Crystal record: Pd6NiSn (P4/mmm)

This crystal was built from Pd6NiGa (Cmmm) by replacing Ga by Sn.

Structure relaxed by r2SCAN in the program VASP. Relaxed separately: PBEsol (VASP), the machine-learned potential PET-OMat-S and optPBE-vdW (VASP).

Computing times, on virtual CPUs of a shared Intel Xeon server
Method | k-points | One run
r2SCAN (VASP) | 7×7×10 | not given
r2SCAN (GPAW) | 7×7×10 | 6.1 min on 8 CPUs
PBEsol (VASP) | 7×7×10 | not given
optPBE-vdW (VASP) | 7×7×10 | not given
PET-OMat-S | n/a | under 1 s on 1 CPU
One run is the wall time to compute the 8-atom cell from scratch, at fixed geometry with those k-points, plus any analysis of its bands, orbitals and charges, which differs between methods.

The properties listed below are for a state with no moment on Ni. optPBE-vdW is a nonlocal van der Waals functional whose exchange was fitted to molecular dimers. The density of states is a broadened average over interpolated bands, and can be 20% or more from the value at the Fermi level itself.

Formation energy (eV/atom): r2SCAN gives −0.198, PBEsol gives −0.227, PET-OMat-S gives −0.225, optPBE-vdW gives −0.195
Volume per atom (Å³): r2SCAN gives 15.01, PBEsol gives 14.64, PET-OMat-S gives 15.38, optPBE-vdW gives 15.57
Bulk modulus (GPa): PET-OMat-S gives 155
Density of states at E_F (states/eV per atom): r2SCAN gives 1.26, PBEsol gives 1.29, optPBE-vdW gives 1.45

It has no band gap in r2SCAN, and the states at the Fermi level are mainly Pd d and Ni d.

At 0 K, PET-OMat-S finds no imaginary vibration in a supercell of 64 atoms.

The crystal is tetragonal (P4/mmm). Its primitive cell in JSON:
{"lattice_angstrom": [[3.9233, -3.9233, 0.0], [3.9233, 3.9233, 0.0], [0.0, 0.0, 3.9016]], "species": ["Ni", "Sn", "Pd", "Pd", "Pd", "Pd", "Pd", "Pd"], "fractional": [[0.0, 0.0, 0.0], [0.5, 0.5, 0.0], [0.0, 0.5, 0.0], [0.5, 0.0, 0.0], [0.2443, 0.2443, 0.5], [0.7557, 0.7557, 0.5], [0.7557, 0.2443, 0.5], [0.2443, 0.7557, 0.5]]}